Computed properties of HfNb2P (Cmcm)

The starting structure is a calculated one from the Alexandria database (agm003623091).

We optimised the atoms and lattice with plane-wave r2SCAN in our DFT code, keeping the symmetry. We then ran the hybrid HSE06 (our DFT code) on the result. For comparison we relaxed it with PBEsol (our DFT code) and the machine-learned potential PET-OMat-S.

Computing times, on virtual CPUs of a shared AMD EPYC server
Method | k-points | One run
r2SCAN (our DFT code) | 11×11×5 | 86 s on 1 CPU
r2SCAN (VASP) | 11×11×5 | not given
PBEsol (our DFT code) | 11×11×5 | 59 s on 1 CPU
r2SCAN+SOC (our DFT code) | 11×11×5 | 1.9 min on 2 CPUs
TM (VASP) | 11×11×5 | not given
HSE06 (our DFT code) | 10×10×5 | 43 s on 12 CPUs
PET-OMat-S | n/a | under 1 s on 1 CPU
One run is the wall time to compute the 8-atom cell from scratch, at fixed geometry with those k-points, plus any analysis of its bands, orbitals and charges, which differs between methods.

The formation energy's elemental references include orthorhombic P. HSE06 tends to make a metal's bands too wide and its moments too large, so a GGA is often nearer to measurement. The density of states is a broadened average over interpolated bands, and can be 20% or more from the value at the Fermi level itself.

Formation energy (eV/atom): r2SCAN gives −0.848, PBEsol gives −0.829, PET-OMat-S gives −0.757
Volume per atom (Å³): r2SCAN gives 17.42, PBEsol gives 17.00, PET-OMat-S gives 17.59
Bulk modulus (GPa): PBEsol gives 185, PET-OMat-S gives 167
Density of states at E_F (states/eV per atom): r2SCAN gives 0.40, HSE06 gives 0.33, PBEsol gives 0.45
Shear modulus (GPa): PBEsol gives 98, PET-OMat-S gives 84
Debye temperature from elasticity (K): PBEsol gives 410, PET-OMat-S gives 383
Highest phonon at Γ (cm⁻¹): PBEsol gives 405, PET-OMat-S gives 385

It has no band gap in r2SCAN, and the states at the Fermi level are mainly Nb d and Hf d. It has none in HSE06 either.

At 0 K, PBEsol finds no imaginary vibration at the zone centre.

The crystal is orthorhombic (Cmcm). Its primitive cell in extended XYZ format, in Å:
8
Lattice="1.7552 -4.9541 0 1.7552 4.9541 0 0 0 8.015" pbc="T T T"
P 1.755 2.523 2.004
P 1.755 -2.523 6.011
Nb 1.755 -1.477 0.427
Nb 1.755 1.477 7.588
Nb 1.755 1.477 4.434
Nb 1.755 -1.477 3.58
Hf 1.755 -4.533 2.004
Hf 1.755 4.533 6.011